Relaxed structures: InAl2N3

One point defect at a time was put into InAl2N3: N vacancy (next to 3 Al and 1 In); Al vacancy (site 1 of 2); In-on-Al antisite (site 1 of 2). The perfect cell has 24 atoms. Its lattice was held, and the atoms relaxed.

InAl2N3 (Cmc21), relaxed in r2SCAN (VASP):
{"group": "Cmc2_1", "cell": {"a": 3.229, "b": 17.177, "c": 5.152}, "sites": [["Al", "4a", 0, 0.1034, 0.498], ["Al", "4a", 0, 0.4506, 0.4975], ["In", "4a", 0, 0.2156, 0.9935], ["N", "4a", 0, 0.0958, 0.8693], ["N", "4a", 0, 0.2086, 0.41], ["N", "4a", 0, 0.4452, 0.8716]]}

A neutral N vacancy (next to 3 Al and 1 In) in InAl2N3 (Cmc21), 24-atom cell, relaxed in r2SCAN (VASP):
23
Lattice="-3.2289 0 5.1516 -3.2289 0 -5.1516 -1.6145 -8.5887 0" pbc="T T T"
N -3.228 -1.625 -3.236
N -4.842 -5.005 -3.046
Al -4.842 -6.789 -2.576
In -3.232 -3.705 -2.617
Al -4.847 -0.854 -2.571
N -4.85 -6.933 -0.677
N -4.851 -0.934 -0.646
N -1.607 -0.912 -0.648
N -6.503 -3.586 -0.45
N -3.189 -3.578 -0.47
In -1.629 -5.066 -0.092
In -4.839 -4.841 -0.067
Al -6.407 -7.747 0.006
Al -3.28 -7.727 0.005
Al -6.468 -1.78 0.007
Al -3.219 -1.791 0.001
N -6.454 -7.641 1.932
N -3.227 -7.642 1.93
N -3.229 -1.634 1.91
N -4.84 -4.996 2.088
Al -4.84 -6.78 2.494
In -3.222 -3.708 2.551
Al -4.839 -0.852 2.579

A neutral N vacancy (next to 3 Al and 1 In) in InAl2N3 (Cmc21), 24-atom cell, relaxed in PBEsol (VASP) (doubtful: it relaxed to a cell whose proportions differ from the given one's by over 8%):
23
Lattice="-3.2335 0 5.1625 -3.2335 0 -5.1625 -1.6167 -8.5737 0" pbc="T T T"
N -3.233 -1.629 -3.243
N -4.848 -4.986 -3.067
Al -4.85 -6.773 -2.582
In -3.237 -3.7 -2.618
Al -4.855 -0.856 -2.575
N -4.857 -6.913 -0.676
N -4.86 -0.936 -0.646
N -1.609 -0.913 -0.649
N -6.513 -3.592 -0.46
N -3.187 -3.584 -0.477
In -1.627 -5.056 -0.091
In -4.845 -4.829 -0.061
Al -6.424 -7.728 0.009
Al -3.277 -7.708 0.008
Al -6.478 -1.781 0.008
Al -3.224 -1.789 0.001
N -6.466 -7.623 1.939
N -3.231 -7.625 1.937
N -3.234 -1.637 1.913
N -4.847 -4.976 2.085
Al -4.848 -6.765 2.504
In -3.225 -3.704 2.559
Al -4.846 -0.854 2.586

A neutral Al vacancy (site 1 of 2) in InAl2N3 (Cmc21), 24-atom cell, spin-polarized, relaxed in r2SCAN (VASP):
23
Lattice="-3.2289 0 5.1516 -3.2289 0 -5.1516 -1.6145 -8.5887 0" pbc="T T T"
N -3.217 -1.641 -3.253
N -4.856 -4.978 -3.068
Al -4.869 -6.778 -2.601
In -3.229 -3.709 -2.605
Al -4.84 -0.842 -2.619
N -4.845 -1.193 -0.754
N -4.644 -6.859 -0.742
N -1.803 -6.866 -0.744
N -1.61 -0.971 -0.628
N -6.467 -3.593 -0.479
N -3.234 -3.565 -0.466
Al -3.222 -7.781 0.017
In -4.847 -4.884 -0.045
In -1.621 -4.896 -0.048
Al -6.48 -1.798 0.013
Al -3.206 -1.777 0.013
N -3.225 -7.647 1.933
N -3.24 -1.622 1.897
N -4.834 -4.981 2.085
N -6.458 -7.624 2.17
Al -4.815 -6.781 2.549
In -3.232 -3.681 2.526
Al -4.845 -0.861 2.596

A neutral Al vacancy (site 1 of 2) in InAl2N3 (Cmc21), 24-atom cell, spin-polarized, relaxed in PBEsol (VASP) (doubtful: it relaxed to a cell whose proportions differ from the given one's by over 8%):
23
Lattice="-3.2335 0 5.1625 -3.2335 0 -5.1625 -1.6167 -8.5737 0" pbc="T T T"
N -3.223 -1.644 -3.26
N -4.862 -4.957 -3.072
Al -4.879 -6.776 -2.602
In -3.232 -3.689 -2.603
Al -4.848 -0.843 -2.601
N -4.851 -1.187 -0.752
N -4.668 -6.85 -0.738
N -1.798 -6.855 -0.748
N -1.613 -0.979 -0.636
N -6.475 -3.599 -0.483
N -3.227 -3.578 -0.467
Al -3.232 -7.769 0.008
In -4.852 -4.887 -0.045
In -1.613 -4.904 -0.039
Al -6.472 -1.777 0.008
Al -3.227 -1.761 0.006
N -3.232 -7.63 1.927
N -3.244 -1.623 1.901
N -4.84 -4.959 2.084
N -6.471 -7.604 2.172
Al -4.826 -6.777 2.549
In -3.236 -3.661 2.536
Al -4.853 -0.854 2.594

A neutral In-on-Al antisite (site 1 of 2) in InAl2N3 (Cmc21), 24-atom cell, relaxed in r2SCAN (VASP):
24
Lattice="-3.2289 0 5.1516 -3.2289 0 -5.1516 -1.6145 -8.5887 0" pbc="T T T"
N -3.206 -1.649 -3.277
N -4.846 -4.988 -3.041
Al -4.836 -6.783 -2.56
In -3.222 -3.703 -2.618
Al -4.843 -0.883 -2.644
N -4.846 -1.142 -0.766
N -4.713 -6.837 -0.698
N -1.744 -6.845 -0.706
N -1.614 -0.947 -0.624
N -6.478 -3.608 -0.479
N -3.206 -3.58 -0.489
In -6.458 -7.762 0.002
Al -3.228 -7.723 -0.001
In -1.63 -4.863 -0.017
In -4.826 -4.833 -0.043
Al -6.461 -1.821 -0.023
Al -3.227 -1.81 -0.023
N -3.227 -7.646 1.945
N -3.253 -1.646 1.877
N -6.459 -7.655 2.103
N -4.841 -4.993 2.083
In -3.235 -3.699 2.54
Al -4.851 -6.781 2.581
Al -4.845 -0.867 2.611

A neutral In-on-Al antisite (site 1 of 2) in InAl2N3 (Cmc21), 24-atom cell, relaxed in PBEsol (VASP) (doubtful: it relaxed to a cell whose proportions differ from the given one's by over 8%):
24
Lattice="-3.2335 0 5.1625 -3.2335 0 -5.1625 -1.6167 -8.5737 0" pbc="T T T"
N -3.211 -1.651 -3.282
N -4.853 -4.97 -3.054
Al -4.846 -6.768 -2.568
In -3.228 -3.699 -2.619
Al -4.85 -0.884 -2.649
N -4.853 -1.139 -0.765
N -4.724 -6.821 -0.699
N -1.742 -6.83 -0.708
N -1.616 -0.948 -0.624
N -6.486 -3.61 -0.487
N -3.212 -3.582 -0.497
In -6.467 -7.746 0.006
Al -3.233 -7.708 0
In -1.632 -4.852 -0.014
In -4.834 -4.822 -0.038
Al -6.471 -1.82 -0.021
Al -3.232 -1.808 -0.021
N -3.231 -7.629 1.946
N -3.257 -1.649 1.883
N -6.468 -7.639 2.106
N -4.848 -4.975 2.082
In -3.239 -3.694 2.549
Al -4.854 -6.767 2.585
Al -4.852 -0.871 2.618
